Crystal record: AgVS2O8 (C2/m)

The starting structure is Materials Project mp-1207873.

VASP relaxed the atoms and the lattice in PBE+U, with PBE PAW potentials (O, S, V_pv, Ag), a 520 eV cutoff, Gaussian smearing of 0.05 eV, U = 3.25 eV on V d and 5×5×3 k-points along the computed cell's own vectors. r2SCAN was run once at that geometry, with no U, from the same starting spins. The spins are collinear and spin–orbit coupling is left out, so no moment has an orbital part. An atom's moment is the part within a sphere round it, so the atoms' moments needn't add up to the cell's. In a test, such moments on V to Ni lay typically 0.2 to 0.4 μB from measured ordered moments. In a test, a search of spin orders like the one below ended with antiparallel spins for three in four known antiferromagnets, and with parallel ones for seven in eight ferromagnets.

Computing times, on virtual CPUs of a shared server
Method | k-points | Work | Runs | Total CPU time
PBE+U (VASP) | 5×5×3 | 1 cell of 12 atoms, relaxed | 7 | 3.4 h
r2SCAN (VASP) | 5×5×3 | 1 cell of 12 atoms, fixed geometry | 1 | 13 min
A total includes any relaxation, mostly from another method's geometry, and further runs for band edges, spin states, other properties or references, whose cells and meshes can differ.

The PBE+U formation energy is against the pure elements, each relaxed by the same method but with no U on V. It includes the fitted corrections of Wang et al. (2021) that the Materials Project uses: −0.687 eV for each O and −1.700 eV for each V. In a test on known compounds, such values lay typically 0.05 eV per atom from measured enthalpies, and over 0.18 in one case of ten. It doesn't show whether the crystal is stable against other compounds.

The crystal is monoclinic (C2/m). Its 12-atom cell in POSCAR format:
AgVS2O8
1.0
4.1966 -2.6213 0.2655
4.1966 2.6213 0.2655
0.2879 0 7.7438
O S V Ag
8 2 1 1
Direct
0.2548 0.2548 0.3826
0.7452 0.7452 0.6174
0.2125 0.6747 0.1863
0.7875 0.3253 0.8137
0.3253 0.7875 0.8137
0.6747 0.2125 0.1863
0.2284 0.2284 0.0681
0.7716 0.7716 0.9319
0.3365 0.3365 0.2073
0.6635 0.6635 0.7927
0 0 0
0 0 0.5

Spin moments in μB, in the same order of atoms:
PBE+U: 0.00 0.00 −0.01 −0.01 −0.01 −0.01 0.00 0.00 0.01 0.01 1.90 0.00
r2SCAN: 0.00 0.00 −0.01 −0.01 −0.01 −0.01 0.01 0.01 0.01 0.01 1.86 0.00

Net spin moment of the 12-atom cell: PBE+U gives 2.00 μB, r2SCAN gives 2.00 μB
Formation energy: PBE+U gives −1.853 eV/atom
Volume: PBE+U gives 14.16 Å³ per atom

In PBE+U the state given has parallel spins, and a gap at the computed k-points. Its spins started with sizes of 3 μB on V. The crystal was first relaxed from a start with parallel spins, and two other patterns of signs were then tried at that geometry. The first state is the one given. The nearest other had antiparallel spins that cancel, and lay within 1 meV per atom of V of it, above or below. So small a difference leaves the true order open. The relaxation kept the symmetry of the atoms and their starting spins. Any distortions of under 0.02 Å were then averaged out.